Cubic Al2PdAu from first principles

This crystal was derived from Li2PdAg (Fm-3m) by replacing Ag by Au, then replacing Li by Al.

Structure relaxed by LDA in the program GPAW. Relaxed separately: the machine-learned potential PET-OMat-S and r2SCAN+rVV10 (VASP).

Computing times, on virtual CPUs of a shared server
Method | k-points | One run
LDA (GPAW) | 11×11×11 | 35 s on 2 CPUs
r2SCAN+rVV10 (VASP) | 11×11×11 | not given
PET-OMat-S | n/a | under 1 s on 1 CPU
One run is the wall time to compute the 4-atom cell from scratch, at fixed geometry with those k-points, plus any analysis of its bands, orbitals and charges, which differs between methods.

The density of states is a broadened average over interpolated bands, and can be 20% or more from the value at the Fermi level itself. The Fermi velocity is from interpolated bands, which at times puts it 10 to 20% too low.

{"space_group": "Fm-3m (No. 225)", "abc_angstrom": [6.161, 6.161, 6.161], "angles": [90, 90, 90], "sites": [["Al", "8c", 0.25, 0.25, 0.25], ["Pd", "4a", 0, 0, 0], ["Au", "4b", 0, 0, 0.5]]}

At 0 K, LDA in the program VASP finds no imaginary vibration at the zone centre.

Formation energy (eV/atom): LDA gives −0.634, PET-OMat-S gives −0.578
Volume per atom (Å³): LDA gives 14.61, PET-OMat-S gives 15.41, r2SCAN+rVV10 gives 14.91
Bulk modulus (GPa): LDA gives 168, PET-OMat-S gives 140, r2SCAN+rVV10 gives 164
Density of states at E_F (states/eV per atom): LDA gives 0.21, r2SCAN+rVV10 gives 0.20
Shear modulus (GPa): LDA gives 38, PET-OMat-S gives 20, r2SCAN+rVV10 gives 42
Highest phonon at Γ (cm⁻¹): PET-OMat-S gives 235
Mean Fermi velocity (10⁵ m/s): LDA gives 12.5, r2SCAN+rVV10 gives 13.2

It has no band gap in LDA.